Crystal record: Zr2Rh4NiIr (Cmmm)

Zr2Rh4NiIr was built from TiRh2Ni (P4/mmm) by replacing 50% of the Ni by Pd in an ordered pattern, then replacing Ti by Zr, then replacing Pd by Ir.

How was it computed?
We optimised the atoms and lattice with plane-wave r2SCAN in VASP, keeping the symmetry. We then ran MS0 (VASP) on the result. For comparison we relaxed it with PBEsol (VASP) and the machine-learned potential MACE-MPA-0.

Computing times, on virtual CPUs of a shared AMD EPYC server
Method | k-points | One run
r2SCAN (VASP) | 7×7×9 | not given
r2SCAN (GPAW) | 7×7×9 | 7.6 min on 8 CPUs
PBEsol (VASP) | 7×7×9 | not given
MS0 (VASP) | 7×7×9 | not given
MACE-MPA-0 | n/a | under 1 s on 1 CPU
One run is the wall time to compute the 8-atom cell from scratch, at fixed geometry with those k-points, plus any analysis of its bands, orbitals and charges, which differs between methods.

The properties listed below are for a state with no moment on Ni. MS0 is the first meta-GGA “made simple”. The density of states is a broadened average over interpolated bands, and can be 20% or more from the value at the Fermi level itself.

Where are the atoms?
The crystal is orthorhombic (Cmmm). Its primitive cell in extended XYZ format, in Å:
8
Lattice="-3.94 0 -3.8557 3.94 0 -3.8557 0 -3.9311 0" pbc="T T T"
Zr 3.939 0 -3.856
Zr 0.001 0 -3.856
Ir -1.97 -1.966 -3.856
Ni 1.97 -1.966 -3.856
Rh 0 -1.966 -5.784
Rh 0 -1.966 -1.928
Rh 1.97 0 -5.754
Rh 1.97 0 -1.957

What does the calculation predict?
Property | r2SCAN | PBEsol | MACE-MPA-0 | MS0
Formation energy (eV/atom) | −0.709 | −0.665 | −0.668 | n/a
Volume per atom (Å³) | 14.93 | 14.63 | 15.38 | n/a
Bulk modulus (GPa) | n/a | n/a | 208 | n/a
Density of states at E_F (states/eV per atom) | 0.77 | 0.85 | n/a | 0.63

It has no band gap in r2SCAN.

What is known of its stability?
At 0 K, MACE-MPA-0 finds no imaginary vibration in a supercell of 64 atoms.